Computed properties of Mn2AuCuN (P4/mmm)

The starting structure is a calculated one from the Alexandria database (agm001661801).

Structure relaxed by PBEsol in the program VASP. Relaxed separately: the machine-learned potential PET-OMat-S.

Computing times, on virtual CPUs of a shared Intel Xeon server
Method | k-points | One run
PBEsol (VASP) | 8×8×4 | not given
r2SCAN (VASP) | 8×8×4 | not given
HSE06 (VASP) | 8×8×4 | not given
PET-OMat-S | n/a | under 1 s on 1 CPU
PBEsol+DMFT (w2dynamics) | 16×16×16 | 9.9 min on 8 CPUs
One run is the wall time to compute the 10-atom cell from scratch, at fixed geometry with those k-points, plus any analysis of its bands, orbitals and charges, which differs between methods. HSE06 (VASP) takes its exact exchange from every second k-point along each axis. DMFT's k-points and times are for primitive cells, which can have fewer atoms, and one run covers its bands and all the iterations of its loop.

The formation energy's elemental references include antiferromagnetic fcc Mn. The anisotropy is the energy with the spins across an axis, as a mean over such directions, less that with them along it. Here that axis is the magnetic structure's main axis of symmetry. It is the spin-orbit part alone, with no dipolar or shape energy, for a perfectly ordered crystal at 0 K, from the magnetic force theorem on a finer k-mesh than the one listed (in the first method, 17×17×8). In tests on 17 metals, PBEsol gave the measured sign for 16, but came within a factor of two for only 10. Bulk Mn2AuCuN was computed with one antiparallel order, which can lower its symmetry. At its relaxed geometry under PBEsol, the parallel order ends about 65 meV per magnetic atom higher, and no other order was tried.

The crystal is tetragonal (P4/mmm). Its 10-atom cell in POSCAR format:
Mn2AuCuN
1.0
3.881 0 0
0 3.881 0
0 0 7.9088
N Mn Cu Au
2 4 2 2
Direct
0 0 0.25
0 0 0.75
0 0.5 0.25
0.5 0 0.25
0 0.5 0.75
0.5 0 0.75
0 0 0
0 0 0.5
0.5 0.5 0
0.5 0.5 0.5

At 0 K, PET-OMat-S finds no imaginary vibration in a supercell of 40 atoms.

Property | Method and value
Formation energy (eV/atom) | PBEsol gives −0.177, PET-OMat-S gives −0.149
Volume per atom (Å³) | PBEsol gives 11.91, PET-OMat-S gives 12.37
Magnetocrystalline anisotropy (positive for an easy axis), in meV/atom | PBEsol gives 0.008
Magnetocrystalline anisotropy per volume (positive for an easy axis), in MJ/m³ | PBEsol gives 0.11

It has no band gap in PBEsol, and the states at the Fermi level are mainly Mn d. It has none in HSE06 either. In GPAW, PBEsol gives a formation energy of −0.118 eV/atom, a magnetocrystalline anisotropy (positive for an easy axis) of −0.023 meV/atom and a magnetocrystalline anisotropy per volume (positive for an easy axis) of −0.30 MJ/m³. r2SCAN in the program VASP disagrees on the formation energy, giving −0.364 eV/atom. Dynamical mean-field theory (PBEsol+DMFT in w2dynamics; U = 6.8 eV and J = 0.76 eV on Mn d; a static U of 6 eV on N p) describes the paramagnet at 600 K. Such results depend on U and J, and some true Mott insulators stay metals. The paramagnet is a bad metal, in which d electrons of Mn scatter too strongly to form quasiparticles, so it has no mass enhancement. It has unscreened d moments of up to 3.3 μB.